Relaxed structures: PtTe2

One point defect at a time was put into PtTe2: Te vacancy; Pt vacancy; Te interstitial. The perfect cell has 24 atoms. Its lattice was held, and the atoms relaxed.

A neutral Te vacancy in PtTe2 (Pa-3), 24-atom cell, relaxed in r2SCAN (VASP):
{"group": "R3", "cell": {"a": 9.407, "c": 23.043}, "sites": [["Pt", "3a", 0, 0, 0.4995], ["Pt", "3a", 0, 0, 0], ["Pt", "9b", 0.1659, 0.8312, 0.8303], ["Pt", "9b", 0.1743, 0.8234, 0.3337], ["Te", "3a", 0, 0, 0.1925], ["Te", "3a", 0, 0, 0.6903], ["Te", "3a", 0, 0, 0.8185], ["Te", "9b", 0.0086, 0.7566, 0.4351], ["Te", "9b", 0.0268, 0.7553, 0.9407], ["Te", "9b", 0.0849, 0.4117, 0.7259], ["Te", "9b", 0.0885, 0.4071, 0.228]]}

A neutral Te vacancy in PtTe2 (Pa-3), 24-atom cell, relaxed in PBEsol (VASP):
{"group": "R3", "cell": {"a": 9.319, "c": 22.828}, "sites": [["Pt", "3a", 0, 0, 0.4998], ["Pt", "3a", 0, 0, 0.9995], ["Pt", "9b", 0.1655, 0.8308, 0.8304], ["Pt", "9b", 0.1741, 0.8254, 0.3335], ["Te", "3a", 0, 0, 0.1937], ["Te", "3a", 0, 0, 0.6893], ["Te", "3a", 0, 0, 0.8189], ["Te", "9b", 0.0106, 0.7578, 0.4356], ["Te", "9b", 0.0273, 0.7561, 0.9405], ["Te", "9b", 0.0862, 0.4112, 0.7259], ["Te", "9b", 0.0876, 0.4069, 0.2278]]}

A neutral Pt vacancy in PtTe2 (Pa-3), 24-atom cell, relaxed in r2SCAN (VASP):
{"group": "R-3", "cell": {"a": 9.407, "c": 23.043}, "sites": [["Pt", "3a", 0, 0, 0], ["Pt", "9d", 0, 0.5, 0.5], ["Pt", "9e", 0, 0.5, 0], ["Te", "6c", 0, 0, 0.1835], ["Te", "6c", 0, 0, 0.3206], ["Te", "18f", 0.0019, 0.2501, 0.938], ["Te", "18f", 0.0127, 0.2582, 0.4396]]}

A neutral Pt vacancy in PtTe2 (Pa-3), 24-atom cell, relaxed in PBEsol (VASP):
{"group": "R-3", "cell": {"a": 9.319, "c": 22.828}, "sites": [["Pt", "3a", 0, 0, 0], ["Pt", "9d", 0, 0.5, 0.5], ["Pt", "9e", 0, 0.5, 0], ["Te", "6c", 0, 0, 0.1834], ["Te", "6c", 0, 0, 0.3203], ["Te", "18f", 0.0038, 0.2513, 0.9383], ["Te", "18f", 0.0152, 0.255, 0.4414]]}

A neutral Te interstitial in PtTe2 (Pa-3), 24-atom cell, relaxed in r2SCAN (VASP):
25
Lattice="-6.6519 0 6.6519 6.6519 0 6.6519 0 6.6519 6.6519" pbc="T T T"
Te 1.02 0.805 2.381
Pt 3.136 0.829 5.318
Te 0.86 2.265 5.609
Pt -6.519 0.003 6.708
Pt -0.309 0.001 6.749
Te -0.921 4.263 7.42
Te 4.472 0.976 7.526
Te -2.542 1.067 7.653
Te 2.164 3.794 8.799
Te -4.22 4.362 8.779
Te 0.918 1.016 8.985
Pt 3.374 0.031 9.801
Pt -6.553 3.157 9.862
Pt -0.169 3.41 9.92
Te 3.928 5.873 10.071
Te -2.551 2.742 10.568
Te 4.209 2.475 10.731
Te -0.888 5.882 10.753
Te 0.848 2.377 12.285
Te -4.073 5.911 12.31
Te 1.851 5.402 12.567
Pt -3.471 3.477 13.02
Pt 3.376 3.258 13.134
Te -1.14 4.233 14.25
Te -0.126 5.562 17.595

A neutral Te interstitial in PtTe2 (Pa-3), 24-atom cell, relaxed in PBEsol (VASP):
25
Lattice="-6.5898 0 6.5898 6.5898 0 6.5898 0 6.5898 6.5898" pbc="T T T"
Te 1.082 0.781 2.386
Pt 3.107 0.83 5.282
Te 0.822 2.245 5.588
Te -0.931 4.227 7.345
Te 4.443 0.981 7.475
Te -2.539 1.075 7.622
Te 2.146 3.812 8.72
Te -4.221 4.346 8.677
Te 0.893 1.002 8.881
Pt 3.324 0.041 9.708
Pt -6.488 3.11 9.764
Pt -0.173 3.366 9.818
Te 3.93 5.813 9.999
Te -2.555 2.721 10.436
Te 4.168 2.461 10.616
Te -0.903 5.823 10.66
Te 0.834 2.335 12.16
Te -3.99 5.865 12.216
Te 1.803 5.336 12.37
Pt -3.423 3.423 12.908
Pt 3.318 3.24 13
Pt -6.432 6.587 13.257
Pt -0.331 6.58 13.266
Te -1.108 4.165 14.111
Te -0.071 5.503 17.443
